Relaxed structures: TiS2

In TiS2, one Ti atom in 8 was replaced by V, Ga or Nb. All runs used one cell of 24 atoms, in which the atoms and the lattice relaxed.

V substituting for Ti in TiS2 (I41/amd), 1 in 8, spin-polarized, relaxed in PBEsol (Quantum ESPRESSO):
{"group": "P2/m", "cell": {"a": 6.728, "b": 6.791, "c": 9.501, "beta": 90.76}, "sites": [["S", "2m", 0.0007, 0, 0.2517], ["S", "2m", 0.4941, 0, 0.2462], ["S", "2n", 0, 0.5, 0.7532], ["S", "2n", 0.4944, 0.5, 0.2465], ["S", "4o", 0.2504, 0.2478, 0.4993], ["S", "4o", 0.2559, 0.2481, 0.0039], ["Ti", "1a", 0, 0, 0], ["Ti", "1f", 0, 0.5, 0.5], ["Ti", "1h", 0.5, 0.5, 0.5], ["Ti", "4o", 0.2527, 0.2501, 0.752], ["V", "1d", 0.5, 0, 0]]}

Ga substituting for Ti in TiS2 (I41/amd), 1 in 8, relaxed in PBEsol (Quantum ESPRESSO):
{"group": "P2/m", "cell": {"a": 6.853, "b": 6.791, "c": 9.638, "beta": 90.87}, "sites": [["Ga", "1g", 0.5, 0, 0.5], ["S", "2m", 0.0048, 0, 0.25], ["S", "2m", 0.491, 0, 0.7558], ["S", "2n", 0.0041, 0.5, 0.2486], ["S", "2n", 0.4937, 0.5, 0.7504], ["S", "4o", 0.2456, 0.252, 0.5035], ["S", "4o", 0.2505, 0.251, 0.0021], ["Ti", "1b", 0, 0.5, 0], ["Ti", "1c", 0, 0, 0.5], ["Ti", "1e", 0.5, 0.5, 0], ["Ti", "4o", 0.2453, 0.2488, 0.7513]]}

Nb substituting for Ti in TiS2 (I41/amd), 1 in 8, relaxed in PBEsol (Quantum ESPRESSO):
{"group": "P2/m", "cell": {"a": 6.783, "b": 6.822, "c": 9.56, "beta": 90.1}, "sites": [["Nb", "1d", 0.5, 0, 0], ["S", "2m", 0.0007, 0, 0.251], ["S", "2m", 0.4981, 0, 0.2551], ["S", "2n", 0.0012, 0.5, 0.2487], ["S", "2n", 0.4999, 0.5, 0.7514], ["S", "4o", 0.2471, 0.2547, 0.001], ["S", "4o", 0.25, 0.2496, 0.4983], ["Ti", "1a", 0, 0, 0], ["Ti", "1f", 0, 0.5, 0.5], ["Ti", "1h", 0.5, 0.5, 0.5], ["Ti", "4o", 0.2488, 0.2509, 0.7478]]}
